Relaxed structures: Pt2Al3

In Pt2Al3, one Pt atom in 18 was replaced by Na or V. All runs used one cell of 45 atoms, in which the atoms and the lattice relaxed.

Na substituting for Pt in Pt2Al3 (P-3m1), 1 in 18, relaxed in r2SCAN:
{"group": "R3m", "cell": {"a": 12.73, "c": 15.566}, "sites": [["Al", "3a", 0, 0, 0.1036], ["Al", "3a", 0, 0, 0.4503], ["Al", "3a", 0, 0, 0.7725], ["Al", "9b", 0.1041, 0.552, 0.872], ["Al", "9b", 0.1102, 0.5551, 0.2245], ["Al", "9b", 0.1102, 0.2204, 0.887], ["Al", "9b", 0.2094, 0.4187, 0.0092], ["Al", "9b", 0.2219, 0.4438, 0.674], ["Al", "9b", 0.2222, 0.4444, 0.3394], ["Al", "18c", 0, 0.3278, 0.7725], ["Na", "3a", 0, 0, 0.2803], ["Pt", "3a", 0, 0, 0.6135], ["Pt", "3a", 0, 0, 0.9447], ["Pt", "9b", 0.2196, 0.1098, 0.1706], ["Pt", "9b", 0.2197, 0.1098, 0.4995], ["Pt", "9b", 0.2213, 0.1107, 0.8341], ["Pt", "18c", 0.0006, 0.3339, 0.2782]]}

Na substituting for Pt in Pt2Al3 (P-3m1), 1 in 18, relaxed in PBEsol:
{"group": "R3m", "cell": {"a": 12.707, "c": 15.543}, "sites": [["Al", "3a", 0, 0, 0.1033], ["Al", "3a", 0, 0, 0.4486], ["Al", "3a", 0, 0, 0.7723], ["Al", "9b", 0.1046, 0.5523, 0.8726], ["Al", "9b", 0.1103, 0.5551, 0.2245], ["Al", "9b", 0.1103, 0.2207, 0.8874], ["Al", "9b", 0.2103, 0.4206, 0.0094], ["Al", "9b", 0.2219, 0.4438, 0.6741], ["Al", "9b", 0.2222, 0.4444, 0.3397], ["Al", "18c", 0.0053, 0.3386, 0.4389], ["Na", "3a", 0, 0, 0.2796], ["Pt", "3a", 0, 0, 0.6128], ["Pt", "3a", 0, 0, 0.944], ["Pt", "9b", 0.2196, 0.1098, 0.5005], ["Pt", "9b", 0.2203, 0.1102, 0.1705], ["Pt", "9b", 0.2214, 0.1107, 0.8348], ["Pt", "18c", 0.0007, 0.3336, 0.2776]]}

Na substituting for Pt in Pt2Al3 (P-3m1), 1 in 18, relaxed in HSE06:
{"group": "R3m", "cell": {"a": 12.73, "c": 15.527}, "sites": [["Al", "3a", 0, 0, 0.1034], ["Al", "3a", 0, 0, 0.4506], ["Al", "3a", 0, 0, 0.7723], ["Al", "9b", 0.1046, 0.5523, 0.8714], ["Al", "9b", 0.11, 0.555, 0.2249], ["Al", "9b", 0.1101, 0.2201, 0.887], ["Al", "9b", 0.2092, 0.4183, 0.0096], ["Al", "9b", 0.222, 0.444, 0.6744], ["Al", "9b", 0.2221, 0.111, 0.673], ["Al", "18c", 0, 0.3275, 0.772], ["Na", "3a", 0, 0, 0.2809], ["Pt", "3a", 0, 0, 0.613], ["Pt", "3a", 0, 0, 0.9437], ["Pt", "9b", 0.2195, 0.1097, 0.5006], ["Pt", "9b", 0.2201, 0.11, 0.1713], ["Pt", "9b", 0.2215, 0.1108, 0.835], ["Pt", "18c", 0.0004, 0.3336, 0.2771]]}

V substituting for Pt in Pt2Al3 (P-3m1), 1 in 18, spin-polarized, relaxed in r2SCAN:
{"group": "R3m", "cell": {"a": 12.663, "c": 15.587}, "sites": [["Al", "3a", 0, 0, 0.2313], ["Al", "3a", 0, 0, 0.5625], ["Al", "3a", 0, 0, 0.8965], ["Al", "9b", 0.1072, 0.5536, 0.6587], ["Al", "9b", 0.1101, 0.5551, 0.9928], ["Al", "9b", 0.111, 0.222, 0.66], ["Al", "9b", 0.2198, 0.4397, 0.7824], ["Al", "9b", 0.222, 0.4441, 0.1122], ["Al", "9b", 0.2221, 0.4442, 0.444], ["Al", "18c", 0.0024, 0.3346, 0.2277], ["Pt", "3a", 0, 0, 0.3891], ["Pt", "3a", 0, 0, 0.7233], ["Pt", "9b", 0.11, 0.22, 0.1644], ["Pt", "9b", 0.1107, 0.2215, 0.4997], ["Pt", "9b", 0.1111, 0.5556, 0.4991], ["Pt", "18c", 0.0002, 0.3343, 0.0545], ["V", "3a", 0, 0, 0.0641]]}

V substituting for Pt in Pt2Al3 (P-3m1), 1 in 18, spin-polarized, relaxed in PBEsol:
{"group": "R3m", "cell": {"a": 12.634, "c": 15.572}, "sites": [["Al", "3a", 0, 0, 0.2298], ["Al", "3a", 0, 0, 0.5663], ["Al", "3a", 0, 0, 0.8986], ["Al", "9b", 0.1102, 0.5551, 0.3252], ["Al", "9b", 0.1104, 0.5552, 0.6593], ["Al", "9b", 0.1109, 0.2219, 0.3264], ["Al", "9b", 0.2199, 0.4397, 0.4466], ["Al", "9b", 0.2219, 0.4437, 0.7791], ["Al", "9b", 0.2222, 0.4443, 0.1113], ["Al", "18c", 0.0021, 0.3341, 0.8945], ["Pt", "3a", 0, 0, 0.0564], ["Pt", "3a", 0, 0, 0.3911], ["Pt", "9b", 0.1096, 0.2191, 0.8305], ["Pt", "9b", 0.1107, 0.5553, 0.1651], ["Pt", "9b", 0.1107, 0.2214, 0.166], ["Pt", "18c", 0.0004, 0.3346, 0.7215], ["V", "3a", 0, 0, 0.7332]]}

V substituting for Pt in Pt2Al3 (P-3m1), 1 in 18, spin-polarized, relaxed in HSE06:
{"group": "R3m", "cell": {"a": 12.67, "c": 15.542}, "sites": [["Al", "3a", 0, 0, 0.2295], ["Al", "3a", 0, 0, 0.5622], ["Al", "3a", 0, 0, 0.8979], ["Al", "9b", 0.1064, 0.5532, 0.325], ["Al", "9b", 0.1101, 0.5551, 0.6591], ["Al", "9b", 0.1111, 0.2222, 0.3263], ["Al", "9b", 0.2201, 0.4402, 0.4501], ["Al", "9b", 0.2222, 0.4443, 0.7788], ["Al", "9b", 0.2222, 0.4443, 0.1103], ["Al", "18c", 0.0026, 0.3349, 0.8949], ["Pt", "3a", 0, 0, 0.0567], ["Pt", "3a", 0, 0, 0.3906], ["Pt", "9b", 0.1102, 0.2204, 0.8303], ["Pt", "9b", 0.1108, 0.2216, 0.1654], ["Pt", "9b", 0.1111, 0.2222, 0.498], ["Pt", "18c", 0.0002, 0.3342, 0.7223], ["V", "3a", 0, 0, 0.7298]]}
